Relaxed structures: Ta3AsP2

In Ta3AsP2, one P atom in 8 was replaced by S or Bi. All runs used one cell of 24 atoms, in which the atoms and the lattice relaxed.

Ta3AsP2 (P-6m2), relaxed in PBEsol (our DFT code):
{"group": "P-6m2", "cell": {"a": 3.311, "c": 10.09}, "sites": [["As", "1b", 0, 0, 0.5], ["P", "2g", 0, 0, 0.1634], ["Ta", "1e", "2/3", "1/3", 0], ["Ta", "2i", "2/3", "1/3", 0.3249]]}

Ta3AsP2 (P-6m2), relaxed in SOGGA (VASP):
{"group": "P-6m2", "cell": {"a": 3.297, "c": 10.097}, "sites": [["As", "1b", 0, 0, 0.5], ["P", "2g", 0, 0, 0.1633], ["Ta", "1e", "2/3", "1/3", 0], ["Ta", "2i", "2/3", "1/3", 0.3247]]}

Ta3AsP2 (P-6m2), relaxed in HSE06 (our DFT code):
{"group": "P-6m2", "cell": {"a": 3.332, "c": 10.071}, "sites": [["As", "1b", 0, 0, 0.5], ["P", "2g", 0, 0, 0.1636], ["Ta", "1e", "2/3", "1/3", 0], ["Ta", "2i", "2/3", "1/3", 0.3252]]}

S substituting for P in Ta3AsP2 (P-6m2), 1 in 8, relaxed in r2SCAN (our DFT code):
{"group": "P3m1", "cell": {"a": 6.69, "c": 10.062}, "sites": [["As", "1a", 0, 0, 0.4996], ["As", "3d", 0.5, 0, 0.4996], ["P", "1a", 0, 0, 0.8367], ["P", "3d", 0.0001, 0.5001, 0.1635], ["P", "3d", 0.5001, 0.0002, 0.8366], ["S", "1a", 0, 0, 0.1638], ["Ta", "1b", "1/3", "2/3", 0.0001], ["Ta", "1b", "1/3", "2/3", 0.3248], ["Ta", "1b", "1/3", "2/3", 0.6751], ["Ta", "3d", 0.3337, 0.1668, 0.6751], ["Ta", "3d", 0.3341, 0.1671, 0.9995], ["Ta", "3d", 0.3345, 0.1673, 0.3255]]}

S substituting for P in Ta3AsP2 (P-6m2), 1 in 8, relaxed in PBEsol (our DFT code):
{"group": "P3m1", "cell": {"a": 6.622, "c": 10.064}, "sites": [["As", "1a", 0, 0, 0.4998], ["As", "3d", 0.5, 0.0001, 0.4996], ["P", "1a", 0, 0, 0.8367], ["P", "3d", 0.0002, 0.5001, 0.1634], ["P", "3d", 0.5001, 0.0002, 0.8369], ["S", "1a", 0, 0, 0.1635], ["Ta", "1b", "1/3", "2/3", 0.0001], ["Ta", "1b", "1/3", "2/3", 0.3248], ["Ta", "1b", "1/3", "2/3", 0.6752], ["Ta", "3d", 0.3335, 0.1667, 0.9999], ["Ta", "3d", 0.3337, 0.1669, 0.6752], ["Ta", "3d", 0.3337, 0.1669, 0.325]]}

S substituting for P in Ta3AsP2 (P-6m2), 1 in 8, relaxed in SOGGA (VASP):
{"group": "P3m1", "cell": {"a": 6.593, "c": 10.071}, "sites": [["As", "1a", 0, 0, 0.4999], ["As", "3d", 0.5, 0.0001, 0.4995], ["P", "1a", 0, 0, 0.8368], ["P", "3d", 0.0002, 0.5001, 0.1632], ["P", "3d", 0.5001, 0.0002, 0.8371], ["S", "1a", 0, 0, 0.1634], ["Ta", "1b", "1/3", "2/3", 0.0001], ["Ta", "1b", "1/3", "2/3", 0.3246], ["Ta", "1b", "1/3", "2/3", 0.6753], ["Ta", "3d", 0.3332, 0.1666, 0], ["Ta", "3d", 0.3335, 0.1667, 0.3247], ["Ta", "3d", 0.3338, 0.1669, 0.6754]]}

S substituting for P in Ta3AsP2 (P-6m2), 1 in 8, relaxed in HSE06 (our DFT code):
{"group": "P3m1", "cell": {"a": 6.659, "c": 10.054}, "sites": [["As", "1a", 0, 0, 0.4997], ["As", "3d", 0.5, 0, 0.4996], ["P", "1a", 0, 0, 0.8367], ["P", "3d", 0.0001, 0.5001, 0.1635], ["P", "3d", 0.5001, 0.0002, 0.8367], ["S", "1a", 0, 0, 0.1637], ["Ta", "1b", "1/3", "2/3", 0.0002], ["Ta", "1b", "1/3", "2/3", 0.325], ["Ta", "1b", "1/3", "2/3", 0.6749], ["Ta", "3d", 0.3337, 0.1669, 0.6749], ["Ta", "3d", 0.3338, 0.1669, 0.9997], ["Ta", "3d", 0.3341, 0.1671, 0.3255]]}

Bi substituting for P in Ta3AsP2 (P-6m2), 1 in 8, relaxed in r2SCAN (our DFT code):
{"group": "P3m1", "cell": {"a": 6.772, "c": 10.2}, "sites": [["As", "1a", 0, 0, 0.4981], ["As", "3d", 0.0041, 0.502, 0.5049], ["Bi", "1a", 0, 0, 0.1637], ["P", "1a", 0, 0, 0.837], ["P", "3d", 0.0026, 0.5013, 0.8319], ["P", "3d", 0.5018, 0.0035, 0.1638], ["Ta", "1b", "1/3", "2/3", 0.3242], ["Ta", "1b", "1/3", "2/3", 0.6757], ["Ta", "1b", "1/3", "2/3", 0.9998], ["Ta", "3d", 0.3291, 0.1646, 0.6745], ["Ta", "3d", 0.3528, 0.1764, 0.9904], ["Ta", "3d", 0.3543, 0.1772, 0.3351]]}

Bi substituting for P in Ta3AsP2 (P-6m2), 1 in 8, relaxed in PBEsol (our DFT code):
{"group": "P3m1", "cell": {"a": 6.7, "c": 10.209}, "sites": [["As", "1a", 0, 0, 0.498], ["As", "3d", 0.0044, 0.5022, 0.5051], ["Bi", "1a", 0, 0, 0.1636], ["P", "1a", 0, 0, 0.8374], ["P", "3d", 0.0029, 0.5015, 0.8319], ["P", "3d", 0.5019, 0.0038, 0.1635], ["Ta", "1b", "1/3", "2/3", 0.324], ["Ta", "1b", "1/3", "2/3", 0.6758], ["Ta", "1b", "1/3", "2/3", 0.9999], ["Ta", "3d", 0.329, 0.1645, 0.6747], ["Ta", "3d", 0.3526, 0.1763, 0.9902], ["Ta", "3d", 0.3543, 0.1771, 0.3352]]}

Bi substituting for P in Ta3AsP2 (P-6m2), 1 in 8, relaxed in SOGGA (VASP):
{"group": "P3m1", "cell": {"a": 6.668, "c": 10.222}, "sites": [["As", "1a", 0, 0, 0.4982], ["As", "3d", 0.0045, 0.5022, 0.505], ["Bi", "1a", 0, 0, 0.1635], ["P", "1a", 0, 0, 0.8374], ["P", "3d", 0.003, 0.5015, 0.832], ["P", "3d", 0.502, 0.004, 0.1634], ["Ta", "1b", "1/3", "2/3", 0.3237], ["Ta", "1b", "1/3", "2/3", 0.6759], ["Ta", "1b", "1/3", "2/3", 0], ["Ta", "3d", 0.3293, 0.1646, 0.6748], ["Ta", "3d", 0.352, 0.176, 0.9901], ["Ta", "3d", 0.3537, 0.1768, 0.3351]]}

Bi substituting for P in Ta3AsP2 (P-6m2), 1 in 8, relaxed in HSE06 (our DFT code):
{"group": "P3m1", "cell": {"a": 6.739, "c": 10.191}, "sites": [["As", "1a", 0, 0, 0.4982], ["As", "3d", 0.0041, 0.502, 0.5048], ["Bi", "1a", 0, 0, 0.1637], ["P", "1a", 0, 0, 0.837], ["P", "3d", 0.0027, 0.5013, 0.832], ["P", "3d", 0.5019, 0.0039, 0.1637], ["Ta", "1b", "1/3", "2/3", 0.3244], ["Ta", "1b", "1/3", "2/3", 0.6755], ["Ta", "1b", "1/3", "2/3", 0.9998], ["Ta", "3d", 0.3294, 0.1647, 0.6744], ["Ta", "3d", 0.3519, 0.176, 0.9905], ["Ta", "3d", 0.3533, 0.1767, 0.3351]]}
